Crystal record: Ag6SnSO8 (I41/amd)

This crystal was derived from Ag6GeSO8 (I41/amd) by replacing Ge by Sn.

How was it computed?
VASP relaxed the cell in r2SCAN, with PBE PAW potentials (O, S, Ag, Sn_d), a 520 eV cutoff, Gaussian smearing of 0.02 eV. That geometry also served for the hybrid HSE06 (VASP). A copy was also relaxed with PBEsol (VASP).

Computing times, on virtual CPUs of a shared Intel Xeon server
Method | k-points | One run
r2SCAN (VASP) | 3×3×3 | 6.3 min on 8 CPUs
PBEsol (VASP) | 3×3×3 | 6.6 min on 2 CPUs
HSE06 (VASP) | 2×2×2 | 16 min on 16 CPUs
One run is the wall time to compute the 32-atom cell from scratch, at fixed geometry with those k-points, plus any analysis of its bands, orbitals and charges, which differs between methods.

The formation energy's elemental references include the S8 molecule. Optical values are for the mean permittivity over polarisations, from direct transitions, broadened by 0.1 eV or more, and lack excitons, local fields and phonons. They have a k-mesh of their own (4×4×4), which can leave them a few per cent off. In tests on transparent crystals, the index at 589 nm was typically 11% too high in PBEsol and 6% too high in r2SCAN. In tests on known crystals, the index and extinction at 193 nm were typically 0.1 off, and at times 0.6.

Where are the atoms?
{"space_group": "I41/amd (No. 141, origin choice 1)", "abc_angstrom": [7.079, 7.079, 18.579], "angles": [90, 90, 90], "sites": [["O", "16h", 0.2704, 0, 0.1906], ["O", "16h", 0, 0.1719, 0.0456], ["S", "4a", 0, 0, 0], ["Sn", "4b", 0, 0, 0.5], ["Ag", "8e", 0, 0, 0.269], ["Ag", "16f", 0.2824, 0.25, 0.125]]}

Ag has 4 O at 2.15 to 2.62 Å; Sn has 4 O at 1.96 Å; S has 4 O at 1.48 Å.

What is known of its stability?
At 0 K, the machine-learned potential MACE-MPA-0 finds no imaginary vibration at the zone centre.

What does the calculation predict?
Property | r2SCAN | HSE06 | PBEsol
Band gap (eV) | 0.00 | 0.53 | 0.00
Formation energy (eV/atom) | −0.799 | n/a | −0.701
Volume per atom (Å³) | 14.55 | n/a | 14.10
Reflectance at 589 nm (%) | 18.6 | n/a | 26.4
Refractive index at 589 nm | 2.43 | n/a | 2.79
Extinction coefficient at 193 nm | 0.64 | n/a | 0.85

It has no band gap in r2SCAN.